Relaxed structures: PbMgS2

Hydrostatic pressure was applied to PbMgS2. The atoms and the lattice relaxed at each pressure.

PbMgS2 (P3m1), unstable to distortion according to a learned potential, relaxed in optB86b-vdW (VASP):
{"group": "P3m1", "cell": {"a": 4.084, "c": 7.764}, "sites": [["Mg", "1a", 0, 0, 0.0014], ["Pb", "1b", "1/3", "2/3", 0.5101], ["S", "1a", 0, 0, 0.3265], ["S", "1b", "1/3", "2/3", 0.9138]]}

PbMgS2 (P3m1), unstable to distortion according to a learned potential, relaxed in AM05 (SIESTA):
{"group": "P3m1", "cell": {"a": 4.16, "c": 7.711}, "sites": [["Mg", "1a", 0, 0, 0.0008], ["Pb", "1b", "1/3", "2/3", 0.5088], ["S", "1a", 0, 0, 0.3305], ["S", "1b", "1/3", "2/3", 0.9116]]}

PbMgS2 (P3m1), at 2 GPa, relaxed in optB86b-vdW (VASP):
{"group": "P3m1", "cell": {"a": 4.009, "c": 7.698}, "sites": [["Mg", "1a", 0, 0, 0.0021], ["Pb", "1b", "1/3", "2/3", 0.5134], ["S", "1a", 0, 0, 0.3248], ["S", "1b", "1/3", "2/3", 0.9115]]}

PbMgS2 (P3m1), at 2 GPa, relaxed in AM05 (SIESTA):
{"group": "P3m1", "cell": {"a": 4.076, "c": 7.654}, "sites": [["Mg", "1a", 0, 0, 0.0012], ["Pb", "1b", "1/3", "2/3", 0.5124], ["S", "1a", 0, 0, 0.3283], ["S", "1b", "1/3", "2/3", 0.9098]]}

PbMgS2 (P3m1), at 4 GPa, relaxed in r2SCAN (VASP):
{"group": "P3m1", "cell": {"a": 3.951, "c": 7.666}, "sites": [["Mg", "1a", 0, 0, 0.0028], ["Pb", "1b", "1/3", "2/3", 0.5137], ["S", "1a", 0, 0, 0.3236], ["S", "1b", "1/3", "2/3", 0.9117]]}

PbMgS2 (P3m1), at 4 GPa, relaxed in PBEsol (GPAW):
{"group": "P3m1", "cell": {"a": 3.931, "c": 7.603}, "sites": [["Mg", "1a", 0, 0, 0.0031], ["Pb", "1b", "1/3", "2/3", 0.5156], ["S", "1a", 0, 0, 0.3251], ["S", "1b", "1/3", "2/3", 0.908]]}

PbMgS2 (P3m1), at 4 GPa, relaxed in optB86b-vdW (VASP):
{"group": "P3m1", "cell": {"a": 3.942, "c": 7.655}, "sites": [["Mg", "1a", 0, 0, 0.003], ["Pb", "1b", "1/3", "2/3", 0.5162], ["S", "1a", 0, 0, 0.3233], ["S", "1b", "1/3", "2/3", 0.9091]]}

PbMgS2 (P3m1), at 4 GPa, relaxed in AM05 (SIESTA):
{"group": "P3m1", "cell": {"a": 4.002, "c": 7.617}, "sites": [["Mg", "1a", 0, 0, 0.0021], ["Pb", "1b", "1/3", "2/3", 0.5153], ["S", "1a", 0, 0, 0.3264], ["S", "1b", "1/3", "2/3", 0.9079]]}

PbMgS2 (P3m1), at 8 GPa, relaxed in r2SCAN (VASP):
{"group": "P3m1", "cell": {"a": 3.842, "c": 7.603}, "sites": [["Mg", "1a", 0, 0, 0.0048], ["Pb", "1b", "1/3", "2/3", 0.5182], ["S", "1a", 0, 0, 0.3213], ["S", "1b", "1/3", "2/3", 0.9074]]}

PbMgS2 (P3m1), at 8 GPa, relaxed in PBEsol (GPAW):
{"group": "P3m1", "cell": {"a": 3.806, "c": 7.579}, "sites": [["Mg", "1a", 0, 0, 0.0062], ["Pb", "1b", "1/3", "2/3", 0.5204], ["S", "1a", 0, 0, 0.3223], ["S", "1b", "1/3", "2/3", 0.9027]]}

PbMgS2 (P3m1), at 8 GPa, relaxed in optB86b-vdW (VASP):
{"group": "P3m1", "cell": {"a": 3.822, "c": 7.617}, "sites": [["Mg", "1a", 0, 0, 0.0058], ["Pb", "1b", "1/3", "2/3", 0.5209], ["S", "1a", 0, 0, 0.3208], ["S", "1b", "1/3", "2/3", 0.9042]]}

PbMgS2 (P3m1), at 8 GPa, relaxed in AM05 (SIESTA):
{"group": "P3m1", "cell": {"a": 3.866, "c": 7.596}, "sites": [["Mg", "1a", 0, 0, 0.0052], ["Pb", "1b", "1/3", "2/3", 0.5203], ["S", "1a", 0, 0, 0.3232], ["S", "1b", "1/3", "2/3", 0.9031]]}
